SiP4Se7 (P-3m1)

SiP4Se7 was modelled from SiBi4Se7 (P-3m1) by replacing Bi by P.

How was it computed?
r2SCAN+rVV10: meta-GGA DFT (our DFT code), gave the structure
rVV10: plane-wave DFT (our DFT code), relaxed for itself
PBE0-1/3+SOC: hybrid DFT (our DFT code), at the r2SCAN+rVV10 geometry

Computing times, on virtual CPUs of a shared AMD EPYC server
Method | k-points | One run
r2SCAN+rVV10 (our DFT code) | 8×8×1 | 28 s on 1 CPU
r2SCAN+rVV10 (VASP) | 8×8×1 | not given
rVV10 (our DFT code) | 8×8×1 | 20 s on 1 CPU
HSE06 (PySCF) | 4×4×1 | not given
PBE0-1/3+SOC (our DFT code) | 4×4×1 | 2.5 min on 4 CPUs
One run is the wall time to compute the 12-atom cell from scratch, at fixed geometry with those k-points, plus any analysis of its bands, orbitals and charges, which differs between methods.

The formation energy's elemental references include orthorhombic P. PBE0-1/3 is a global hybrid on PBE, with a third of exact exchange in place of PBE0's quarter. PBE0-1/3 typically makes a semiconductor's gap 1.1 eV too wide.

Where are the atoms?
The crystal is trigonal (P-3m1). Its primitive cell in extended XYZ format, in Å:
12
Lattice="-1.8274 3.1652 0 -1.8274 -3.1652 0 0 0 21.5057" pbc="T T T"
Si 0 0 0
Se 0 0 10.753
Se 0 0 4.67
Se 0 0 16.836
Se -1.827 -1.055 13.805
Se -1.827 1.055 7.701
Se -1.827 -1.055 19.937
Se -1.827 1.055 1.569
P -1.827 -1.055 3.292
P -1.827 1.055 18.214
P -1.827 -1.055 9.103
P -1.827 1.055 12.403

What does the calculation predict?
Property | Method and value
Band gap (eV) | r2SCAN+rVV10 gives 0.07, rVV10 gives 0.09, PBE0-1/3+SOC gives 0.64
Formation energy (eV/atom) | r2SCAN+rVV10 gives 0.081, rVV10 gives 0.085
Volume per atom (Å³) | r2SCAN+rVV10 gives 20.73, rVV10 gives 21.77
Bulk modulus (GPa) | r2SCAN+rVV10 gives 45, rVV10 gives 46
Shear modulus (GPa) | r2SCAN+rVV10 gives 26, rVV10 gives 27

BEEF-vdW in the program VASP disagrees on the bulk modulus, giving 19 GPa. mBJ+SOC in the program VASP has no result, as it failed a test of convergence.

What is known of its stability?
At 0 K, rVV10 finds it unstable, with imaginary vibration at the zone centre (down to 138i cm⁻¹). In r2SCAN+rVV10 it is unstable against its elements.